Relaxed structures: BaCaAs2

A uniaxial stress strained BaCaAs2 along [1-100]. Positive strain is tensile. Indices refer to the conventional cell of the ordered crystal (P-6m2). The atoms and the rest of the lattice relaxed, so that the only stress is the imposed one.

BaCaAs2 (P-6m2), relaxed in SG4 (VASP):
{"group": "P-6m2", "cell": {"a": 4.738, "c": 6.244}, "sites": [["As", "2h", "1/3", "2/3", 0.2975], ["Ba", "1e", "2/3", "1/3", 0], ["Ca", "1b", 0, 0, 0.5]]}

BaCaAs2 (P-6m2), relaxed in LDA (our DFT code):
{"group": "P-6m2", "cell": {"a": 4.674, "c": 6.208}, "sites": [["As", "2h", "1/3", "2/3", 0.2985], ["Ba", "1e", "2/3", "1/3", 0], ["Ca", "1b", 0, 0, 0.5]]}

BaCaAs2 (P-6m2), relaxed in HSEsol+SOC (our DFT code):
{"group": "P-6m2", "cell": {"a": 4.733, "c": 6.295}, "sites": [["As", "2h", "1/3", "2/3", 0.3008], ["Ba", "1e", "2/3", "1/3", 0], ["Ca", "1b", 0, 0, 0.5]]}

BaCaAs2 (P-6m2), relaxed in optB88-vdW (CP2K):
{"group": "P-6m2", "cell": {"a": 4.774, "c": 6.413}, "sites": [["As", "2h", "1/3", "2/3", 0.299], ["Ba", "1e", "2/3", "1/3", 0], ["Ca", "1b", 0, 0, 0.5]]}

BaCaAs2 (P-6m2), -2% uniaxial strain along [1-100], relaxed in HSE06 (our DFT code):
{"group": "Amm2", "cell": {"a": 6.391, "b": 4.816, "c": 8.113}, "sites": [["As", "4c", 0.3023, 0, 0.6667], ["Ba", "2a", 0, 0, 0.0021], ["Ca", "2b", 0.5, 0, 0.3312]]}

BaCaAs2 (P-6m2), -2% uniaxial strain along [1-100], relaxed in PBEsol (VASP):
{"group": "Amm2", "cell": {"a": 6.292, "b": 4.774, "c": 8.038}, "sites": [["As", "4c", 0.2988, 0, 0.6666], ["Ba", "2a", 0, 0, 0.0025], ["Ca", "2b", 0.5, 0, 0.331]]}

BaCaAs2 (P-6m2), -2% uniaxial strain along [1-100], relaxed in r2SCAN (our DFT code):
{"group": "Amm2", "cell": {"a": 6.419, "b": 4.81, "c": 8.101}, "sites": [["As", "4c", 0.3033, 0, 0.6667], ["Ba", "2a", 0, 0, 0.0022], ["Ca", "2b", 0.5, 0, 0.3311]]}

BaCaAs2 (P-6m2), -2% uniaxial strain along [1-100], relaxed in SG4 (VASP):
{"group": "Amm2", "cell": {"a": 6.27, "b": 4.777, "c": 8.043}, "sites": [["As", "4c", 0.2983, 0, 0.6666], ["Ba", "2a", 0, 0, 0.0026], ["Ca", "2b", 0.5, 0, 0.3309]]}

BaCaAs2 (P-6m2), -2% uniaxial strain along [1-100], relaxed in LDA (our DFT code):
{"group": "Amm2", "cell": {"a": 6.233, "b": 4.713, "c": 7.933}, "sites": [["As", "4c", 0.2993, 0, 0.6665], ["Ba", "2a", 0, 0, 0.0027], ["Ca", "2b", 0.5, 0, 0.3308]]}

BaCaAs2 (P-6m2), -2% uniaxial strain along [1-100], relaxed in HSEsol+SOC (our DFT code):
{"group": "Amm2", "cell": {"a": 6.317, "b": 4.771, "c": 8.035}, "sites": [["As", "4c", 0.3014, 0, 0.6667], ["Ba", "2a", 0, 0, 0.0023], ["Ca", "2b", 0.5, 0, 0.3311]]}

BaCaAs2 (P-6m2), -2% uniaxial strain along [1-100], relaxed in optB88-vdW (CP2K):
{"group": "Amm2", "cell": {"a": 6.436, "b": 4.813, "c": 8.103}, "sites": [["As", "4c", 0.2997, 0, 0.6665], ["Ba", "2a", 0, 0, 0.0026], ["Ca", "2b", 0.5, 0, 0.331]]}

BaCaAs2 (P-6m2), -1% uniaxial strain along [1-100], relaxed in HSE06 (our DFT code):
{"group": "Amm2", "cell": {"a": 6.38, "b": 4.797, "c": 8.195}, "sites": [["As", "4c", 0.302, 0, 0.6667], ["Ba", "2a", 0, 0, 0.001], ["Ca", "2b", 0.5, 0, 0.3323]]}

BaCaAs2 (P-6m2), -1% uniaxial strain along [1-100], relaxed in PBEsol (VASP):
{"group": "Amm2", "cell": {"a": 6.28, "b": 4.755, "c": 8.12}, "sites": [["As", "4c", 0.2984, 0, 0.6666], ["Ba", "2a", 0, 0, 0.0012], ["Ca", "2b", 0.5, 0, 0.3322]]}

BaCaAs2 (P-6m2), -1% uniaxial strain along [1-100], relaxed in r2SCAN (our DFT code):
{"group": "Amm2", "cell": {"a": 6.408, "b": 4.791, "c": 8.184}, "sites": [["As", "4c", 0.303, 0, 0.6667], ["Ba", "2a", 0, 0, 0.001], ["Ca", "2b", 0.5, 0, 0.3323]]}

BaCaAs2 (P-6m2), -1% uniaxial strain along [1-100], relaxed in SG4 (VASP):
{"group": "Amm2", "cell": {"a": 6.258, "b": 4.757, "c": 8.125}, "sites": [["As", "4c", 0.2979, 0, 0.6666], ["Ba", "2a", 0, 0, 0.0012], ["Ca", "2b", 0.5, 0, 0.3322]]}

BaCaAs2 (P-6m2), -1% uniaxial strain along [1-100], relaxed in LDA (our DFT code):
{"group": "Amm2", "cell": {"a": 6.221, "b": 4.693, "c": 8.014}, "sites": [["As", "4c", 0.2989, 0, 0.6666], ["Ba", "2a", 0, 0, 0.0013], ["Ca", "2b", 0.5, 0, 0.3322]]}

BaCaAs2 (P-6m2), -1% uniaxial strain along [1-100], relaxed in HSEsol+SOC (our DFT code):
{"group": "Amm2", "cell": {"a": 6.306, "b": 4.751, "c": 8.117}, "sites": [["As", "4c", 0.3011, 0, 0.6667], ["Ba", "2a", 0, 0, 0.0011], ["Ca", "2b", 0.5, 0, 0.3323]]}

BaCaAs2 (P-6m2), -1% uniaxial strain along [1-100], relaxed in optB88-vdW (CP2K):
{"group": "Amm2", "cell": {"a": 6.424, "b": 4.793, "c": 8.185}, "sites": [["As", "4c", 0.2994, 0, 0.6666], ["Ba", "2a", 0, 0, 0.0013], ["Ca", "2b", 0.5, 0, 0.3322]]}

BaCaAs2 (P-6m2), +1% uniaxial strain along [1-100], relaxed in HSE06 (our DFT code):
{"group": "Amm2", "cell": {"a": 6.359, "b": 4.762, "c": 8.361}, "sites": [["As", "4c", 0.3014, 0, 0.3333], ["Ba", "2a", 0, 0, 0.0008], ["Ca", "2b", 0.5, 0, 0.6658]]}

BaCaAs2 (P-6m2), +1% uniaxial strain along [1-100], relaxed in PBEsol (VASP):
{"group": "Amm2", "cell": {"a": 6.255, "b": 4.718, "c": 8.284}, "sites": [["As", "4c", 0.2976, 0, 0.3333], ["Ba", "2a", 0, 0, 0.001], ["Ca", "2b", 0.5, 0, 0.6657]]}

BaCaAs2 (P-6m2), +1% uniaxial strain along [1-100], relaxed in r2SCAN (our DFT code):
{"group": "Amm2", "cell": {"a": 6.387, "b": 4.755, "c": 8.349}, "sites": [["As", "4c", 0.3024, 0, 0.3333], ["Ba", "2a", 0, 0, 0.0009], ["Ca", "2b", 0.5, 0, 0.6658]]}

BaCaAs2 (P-6m2), +1% uniaxial strain along [1-100], relaxed in SG4 (VASP):
{"group": "Amm2", "cell": {"a": 6.23, "b": 4.72, "c": 8.289}, "sites": [["As", "4c", 0.297, 0, 0.3333], ["Ba", "2a", 0, 0, 0.0011], ["Ca", "2b", 0.5, 0, 0.6657]]}

BaCaAs2 (P-6m2), +1% uniaxial strain along [1-100], relaxed in LDA (our DFT code):
{"group": "Amm2", "cell": {"a": 6.194, "b": 4.655, "c": 8.176}, "sites": [["As", "4c", 0.2981, 0, 0.3333], ["Ba", "2a", 0, 0, 0.0012], ["Ca", "2b", 0.5, 0, 0.6656]]}

BaCaAs2 (P-6m2), +1% uniaxial strain along [1-100], relaxed in HSEsol+SOC (our DFT code):
{"group": "Amm2", "cell": {"a": 6.284, "b": 4.716, "c": 8.281}, "sites": [["As", "4c", 0.3004, 0, 0.3333], ["Ba", "2a", 0, 0, 0.0009], ["Ca", "2b", 0.5, 0, 0.6658]]}

BaCaAs2 (P-6m2), +1% uniaxial strain along [1-100], relaxed in optB88-vdW (CP2K):
{"group": "Amm2", "cell": {"a": 6.402, "b": 4.755, "c": 8.351}, "sites": [["As", "4c", 0.2987, 0, 0.3333], ["Ba", "2a", 0, 0, 0.0011], ["Ca", "2b", 0.5, 0, 0.6657]]}

BaCaAs2 (P-6m2), +2% uniaxial strain along [1-100], relaxed in HSE06 (our DFT code):
{"group": "Amm2", "cell": {"a": 6.348, "b": 4.746, "c": 8.444}, "sites": [["As", "4c", 0.3011, 0, 0.3333], ["Ba", "2a", 0, 0, 0.0015], ["Ca", "2b", 0.5, 0, 0.6652]]}

BaCaAs2 (P-6m2), +2% uniaxial strain along [1-100], relaxed in PBEsol (VASP):
{"group": "Amm2", "cell": {"a": 6.242, "b": 4.701, "c": 8.366}, "sites": [["As", "4c", 0.2972, 0, 0.3332], ["Ba", "2a", 0, 0, 0.002], ["Ca", "2b", 0.5, 0, 0.665]]}

BaCaAs2 (P-6m2), +2% uniaxial strain along [1-100], relaxed in r2SCAN (our DFT code):
{"group": "Amm2", "cell": {"a": 6.376, "b": 4.739, "c": 8.432}, "sites": [["As", "4c", 0.3021, 0, 0.3333], ["Ba", "2a", 0, 0, 0.0016], ["Ca", "2b", 0.5, 0, 0.6651]]}

BaCaAs2 (P-6m2), +2% uniaxial strain along [1-100], relaxed in SG4 (VASP):
{"group": "Amm2", "cell": {"a": 6.217, "b": 4.703, "c": 8.371}, "sites": [["As", "4c", 0.2966, 0, 0.3332], ["Ba", "2a", 0, 0, 0.002], ["Ca", "2b", 0.5, 0, 0.6649]]}

BaCaAs2 (P-6m2), +2% uniaxial strain along [1-100], relaxed in LDA (our DFT code):
{"group": "Amm2", "cell": {"a": 6.181, "b": 4.638, "c": 8.257}, "sites": [["As", "4c", 0.2977, 0, 0.3332], ["Ba", "2a", 0, 0, 0.0022], ["Ca", "2b", 0.5, 0, 0.6648]]}

BaCaAs2 (P-6m2), +2% uniaxial strain along [1-100], relaxed in HSEsol+SOC (our DFT code):
{"group": "Amm2", "cell": {"a": 6.272, "b": 4.699, "c": 8.363}, "sites": [["As", "4c", 0.3001, 0, 0.3333], ["Ba", "2a", 0, 0, 0.0017], ["Ca", "2b", 0.5, 0, 0.665]]}

BaCaAs2 (P-6m2), +2% uniaxial strain along [1-100], relaxed in optB88-vdW (CP2K):
{"group": "Amm2", "cell": {"a": 6.391, "b": 4.738, "c": 8.434}, "sites": [["As", "4c", 0.2983, 0, 0.3332], ["Ba", "2a", 0, 0, 0.0021], ["Ca", "2b", 0.5, 0, 0.6649]]}

BaCaAs2 (P-6m2), +2% uniaxial strain along [1-100], other dimensions held, relaxed in HSE06 (our DFT code):
{"group": "Amm2", "cell": {"a": 6.37, "b": 4.779, "c": 8.444}, "sites": [["As", "4c", 0.3015, 0, 0.3333], ["Ba", "2a", 0, 0, 0.0011], ["Ca", "2b", 0.5, 0, 0.6656]]}

BaCaAs2 (P-6m2), +2% uniaxial strain along [1-100], other dimensions held, relaxed in PBEsol (VASP):
{"group": "Amm2", "cell": {"a": 6.267, "b": 4.736, "c": 8.366}, "sites": [["As", "4c", 0.2977, 0, 0.3333], ["Ba", "2a", 0, 0, 0.0013], ["Ca", "2b", 0.5, 0, 0.6655]]}

BaCaAs2 (P-6m2), +2% uniaxial strain along [1-100], other dimensions held, relaxed in r2SCAN (our DFT code):
{"group": "Amm2", "cell": {"a": 6.397, "b": 4.773, "c": 8.432}, "sites": [["As", "4c", 0.3024, 0, 0.3333], ["Ba", "2a", 0, 0, 0.0011], ["Ca", "2b", 0.5, 0, 0.6656]]}

BaCaAs2 (P-6m2), +2% uniaxial strain along [1-100], other dimensions held, relaxed in SG4 (VASP):
{"group": "Amm2", "cell": {"a": 6.244, "b": 4.738, "c": 8.371}, "sites": [["As", "4c", 0.2972, 0, 0.3333], ["Ba", "2a", 0, 0, 0.0014], ["Ca", "2b", 0.5, 0, 0.6654]]}

BaCaAs2 (P-6m2), +2% uniaxial strain along [1-100], other dimensions held, relaxed in LDA (our DFT code):
{"group": "Amm2", "cell": {"a": 6.208, "b": 4.674, "c": 8.257}, "sites": [["As", "4c", 0.2982, 0, 0.3332], ["Ba", "2a", 0, 0, 0.0015], ["Ca", "2b", 0.5, 0, 0.6654]]}

BaCaAs2 (P-6m2), +2% uniaxial strain along [1-100], other dimensions held, relaxed in HSEsol+SOC (our DFT code):
{"group": "Amm2", "cell": {"a": 6.294, "b": 4.734, "c": 8.363}, "sites": [["As", "4c", 0.3005, 0, 0.3333], ["Ba", "2a", 0, 0, 0.0012], ["Ca", "2b", 0.5, 0, 0.6655]]}

BaCaAs2 (P-6m2), +2% uniaxial strain along [1-100], other dimensions held, relaxed in optB88-vdW (CP2K):
{"group": "Amm2", "cell": {"a": 6.413, "b": 4.774, "c": 8.434}, "sites": [["As", "4c", 0.2987, 0, 0.3332], ["Ba", "2a", 0, 0, 0.0015], ["Ca", "2b", 0.5, 0, 0.6655]]}
